Relaxed structures: GaAlO3

One point defect at a time was put into GaAlO3: O vacancy (site 4 of 6); Al vacancy (4-fold site); Ga vacancy (4-fold site). The perfect cell has 30 atoms. Its lattice was held, and the atoms relaxed.

A neutral O vacancy (site 4 of 6) in GaAlO3 (P1), 30-atom cell, relaxed in PBEsol (VASP):
29
Lattice="-2.057 2.5641 -5.5701 -4.8617 0.3321 5.5695 4.7656 5.7917 0.0006" pbc="T T T"
O -2.018 4.154 -4.146
Al 1.667 6.552 -3.809
O -0.137 6.1 -3.2
O -3.301 2.26 -2.485
O 2.177 5.12 -2.494
Ga 0.347 4.709 -1.751
Ga -0.349 7.597 -1.763
O -0.767 1.343 -1.445
O -1.471 4.251 -1.427
Ga -2.077 2.562 -1.117
Ga 3.4 5.445 -1.122
Ga -2.796 5.461 -1.129
O -5.148 3.33 -0.55
O 1.049 3.332 -0.567
O 0.347 6.242 -0.559
O -2.418 2.502 0.67
O -3.122 5.351 0.659
O 3.063 5.365 0.662
Al -5.648 3.21 1.157
Al 0.532 3.334 1.167
Al -0.125 5.988 1.17
O -1.379 7.299 1.413
Al -1.763 1.107 1.762
Al -2.606 3.966 1.785
O -4.342 3.536 2.367
O 1.195 6.456 2.376
O -1.983 2.609 3.084
Ga -3.802 2.121 3.825
O -0.141 4.576 4.049

A neutral Al vacancy (4-fold site) in GaAlO3 (P1), 30-atom cell, spin-polarized, relaxed in PBEsol (VASP):
29
Lattice="-2.057 2.5641 -5.5701 -4.8617 0.3321 5.5695 4.7656 5.7917 0.0006" pbc="T T T"
O -2.005 4.112 -4.142
Al 1.596 6.509 -3.788
O -0.174 6.117 -3.223
O -3.277 2.227 -2.478
O 2.15 5.144 -2.485
Ga -0.385 7.641 -1.791
Ga 0.337 4.68 -1.738
O -0.756 1.354 -1.493
O -1.473 4.251 -1.404
Ga 3.417 5.459 -1.171
Ga -2.078 2.552 -1.111
Ga -2.797 5.458 -1.067
O 0.486 6.295 -0.698
O 1.055 3.329 -0.562
O -5.109 3.339 -0.519
O 3.083 5.364 0.642
O -2.422 2.477 0.679
O -3.255 5.329 0.675
Al -5.593 3.204 1.174
Al 0.587 3.238 1.15
O -1.597 7.42 1.34
O -0.793 4.311 1.383
Al -1.76 1.105 1.798
Al -2.542 3.997 1.798
O -4.312 3.533 2.394
O 1.305 6.473 2.484
O -1.956 2.614 3.122
Ga -3.763 2.107 3.807
O -0.14 4.564 4.069

A neutral Ga vacancy (4-fold site) in GaAlO3 (P1), 30-atom cell, spin-polarized, relaxed in PBEsol (VASP):
29
Lattice="-2.057 2.5641 -5.5701 -4.8617 0.3321 5.5695 4.7656 5.7917 0.0006" pbc="T T T"
O -2.028 4.128 -4.074
Al 1.622 6.568 -3.794
O -0.16 6.072 -3.237
O -3.405 2.221 -2.564
O 2.159 5.141 -2.478
Ga 0.351 4.688 -1.773
Ga -0.291 7.612 -1.687
O -0.787 1.443 -1.538
O -1.463 4.151 -1.549
Ga 3.427 5.533 -1.162
Ga -2.732 5.408 -1.134
O 1.05 3.337 -0.558
O -5.249 3.343 -0.507
O 0.284 6.188 -0.54
O -3.106 5.383 0.649
O 3.064 5.375 0.614
O -2.453 2.45 0.707
Al 0.588 3.224 1.144
Al -5.633 3.217 1.227
Al -0.136 6.102 1.171
O -0.687 4.427 1.414
O -1.389 7.329 1.512
Al -1.778 1.062 1.803
Al -2.483 4.008 1.767
O -4.26 3.541 2.325
O 1.169 6.489 2.332
O -1.981 2.581 3.135
Ga -3.792 2.151 3.809
O -0.108 4.59 4.101
